Relaxed structures: Ca3Ag2F8

Films of Ca3Ag2F8 with (100) faces were cut to different thicknesses. Each has the bulk's composition, and bare surfaces. Indices refer to the conventional cell of the ordered crystal (P2/m). The in-plane lattice was held at the bulk's, and all atoms relaxed.

Ca3Ag2F8 (P2/m), relaxed in HSE06:
{"group": "P2/m", "cell": {"a": 6.853, "b": 3.66, "c": 9.685, "beta": 91.26}, "sites": [["Ag", "2m", 0.3755, 0, 0.6339], ["Ca", "1a", 0, 0, 0], ["Ca", "2n", 0.1019, 0.5, 0.3191], ["F", "2m", 0.0806, 0, 0.7727], ["F", "2m", 0.3008, 0, 0.3351], ["F", "2n", 0.1606, 0.5, 0.086], ["F", "2n", 0.18, 0.5, 0.5539]]}

The (100) surface of Ca3Ag2F8 (P2/m), 6.7 Å film, relaxed in HSE06:
13
Lattice="3.6591 0 0 0 9.6739 0 0 0 18.0731" pbc="T T F"
Ag 0 5.472 6.614
F 0 3.083 6.971
F 1.83 0.432 7.892
F 1.83 5.063 7.879
Ca 1.83 2.705 8.228
F 0 7.14 8.525
Ca 0 9.336 9.037
F 0 1.859 9.548
Ca 1.83 6.293 9.845
F 1.83 3.936 10.194
F 1.83 8.566 10.181
F 0 5.915 11.102
Ag 0 3.526 11.459

The (100) surface of Ca3Ag2F8 (P2/m), 6.7 Å film, relaxed in PBEsol:
13
Lattice="3.6029 0 0 0 9.6391 0 0 0 18.0731" pbc="T T F"
Ag 0 5.448 6.653
F 0 3.086 6.965
F 1.801 0.438 7.896
F 1.801 5.04 7.911
Ca 1.801 2.693 8.226
F 0 7.109 8.528
Ca 0 9.303 9.037
F 0 1.857 9.545
Ca 1.801 6.273 9.847
F 1.801 3.926 10.162
F 1.801 8.528 10.177
F 0 5.88 11.108
Ag 0 3.517 11.42

The (100) surface of Ca3Ag2F8 (P2/m), 6.7 Å film, relaxed in r2SCAN:
13
Lattice="3.6171 0 0 0 9.6563 0 0 0 18.0731" pbc="T T F"
Ag 0 5.476 6.631
F 0 3.1 6.958
F 1.809 0.439 7.891
F 1.809 5.049 7.901
Ca 1.809 2.708 8.226
F 0 7.117 8.524
Ca 0 9.319 9.037
F 0 1.865 9.549
Ca 1.809 6.274 9.847
F 1.809 3.933 10.172
F 1.809 8.543 10.182
F 0 5.882 11.116
Ag 0 3.506 11.442

The (100) surface of Ca3Ag2F8 (P2/m), 20.0 Å film, relaxed in PBEsol:
39
Lattice="3.6029 0 0 0 9.6391 0 0 0 31.41" pbc="T T F"
Ag 0 5.434 6.63
F 0 3.113 7.006
F 1.801 0.495 7.873
F 1.801 5.043 7.918
Ca 1.801 2.744 8.292
F 0 7.111 8.471
Ca 0 9.321 8.986
F 0 1.873 9.541
Ca 1.801 6.297 9.797
F 1.801 8.544 10.099
F 1.801 4.005 10.275
F 0 6.198 11.13
Ag 0 3.176 11.553
Ag 0 5.412 13.174
F 0 2.506 13.639
F 1.801 4.639 14.487
F 1.801 0.138 14.611
Ca 1.801 2.384 14.994
F 0 6.754 15.172
Ca 0 8.966 15.705
F 0 1.538 16.238
Ca 1.801 5.909 16.416
F 1.801 8.155 16.799
F 1.801 3.654 16.923
F 0 5.787 17.771
Ag 0 2.881 18.236
Ag 0 5.116 19.857
F 0 2.095 20.28
F 1.801 4.288 21.135
F 1.801 9.388 21.311
Ca 1.801 1.996 21.613
F 0 6.42 21.869
Ca 0 8.61 22.424
F 0 1.181 22.939
Ca 1.801 5.549 23.118
F 1.801 3.25 23.492
F 1.801 7.798 23.537
F 0 5.18 24.404
Ag 0 2.859 24.78

The (100) surface of Ca3Ag2F8 (P2/m), 20.0 Å film, relaxed in r2SCAN:
39
Lattice="3.6171 0 0 0 9.6563 0 0 0 31.41" pbc="T T F"
Ag 0 5.467 6.552
F 0 3.131 6.936
F 1.809 0.494 7.813
F 1.809 5.057 7.85
Ca 1.809 2.759 8.228
F 0 7.124 8.414
Ca 0 9.34 8.934
F 0 1.883 9.479
Ca 1.809 6.301 9.744
F 1.809 8.56 10.055
F 1.809 4.009 10.223
F 0 6.179 11.081
Ag 0 3.173 11.506
Ag 0 5.434 13.163
F 0 2.543 13.627
F 1.809 4.655 14.48
F 1.809 0.137 14.601
Ca 1.809 2.396 14.987
F 0 6.764 15.177
Ca 0 8.982 15.705
F 0 1.543 16.233
Ca 1.809 5.912 16.423
F 1.809 8.171 16.809
F 1.809 3.653 16.93
F 0 5.764 17.783
Ag 0 2.874 18.247
Ag 0 5.135 19.904
F 0 2.129 20.329
F 1.809 4.299 21.187
F 1.809 9.404 21.355
Ca 1.809 2.007 21.666
F 0 6.424 21.931
Ca 0 8.624 22.476
F 0 1.184 22.996
Ca 1.809 5.549 23.182
F 1.809 3.25 23.56
F 1.809 7.814 23.597
F 0 5.177 24.474
Ag 0 2.84 24.858
